Relaxed structures: Ga2PAs

In Ga2PAs, every Ga atom was replaced by Al or In. Each began in the structure of Ga2PAs, and the atoms and the lattice relaxed within its symmetry.

Ga2PAs (P3m1), relaxed in PBE (VASP):
{"group": "P3m1", "cell": {"a": 3.964, "c": 6.535}, "sites": [["As", "1c", "2/3", "1/3", 0.8734], ["Ga", "1b", "1/3", "2/3", 0.008], ["Ga", "1c", "2/3", "1/3", 0.4921], ["P", "1b", "1/3", "2/3", 0.3745]]}

Ga2PAs (P3m1), relaxed in r2SCAN (GPAW):
{"group": "P3m1", "cell": {"a": 3.931, "c": 6.483}, "sites": [["As", "1c", "2/3", "1/3", 0.8733], ["Ga", "1b", "1/3", "2/3", 0.0069], ["Ga", "1c", "2/3", "1/3", 0.4934], ["P", "1b", "1/3", "2/3", 0.3744]]}

Al2PAs (P3m1), relaxed in PBE (VASP):
{"group": "P3m1", "cell": {"a": 3.964, "c": 6.512}, "sites": [["Al", "1b", "1/3", "2/3", 0.0078], ["Al", "1c", "2/3", "1/3", 0.4916], ["As", "1c", "2/3", "1/3", 0.8732], ["P", "1b", "1/3", "2/3", 0.3754]]}

In2PAs (P3m1), relaxed in PBE (VASP):
{"group": "P3m1", "cell": {"a": 4.285, "c": 7.045}, "sites": [["As", "1c", "2/3", "1/3", 0.873], ["In", "1b", "1/3", "2/3", 0.0074], ["In", "1c", "2/3", "1/3", 0.4924], ["P", "1b", "1/3", "2/3", 0.3752]]}

Al2PAs (P3m1), held on the lattice of Ga2PAs, relaxed in PBE (VASP):
{"group": "P3m1", "cell": {"a": 3.964, "c": 6.535}, "sites": [["Al", "1b", "1/3", "2/3", 0.008], ["Al", "1c", "2/3", "1/3", 0.4919], ["As", "1c", "2/3", "1/3", 0.873], ["P", "1b", "1/3", "2/3", 0.3751]]}
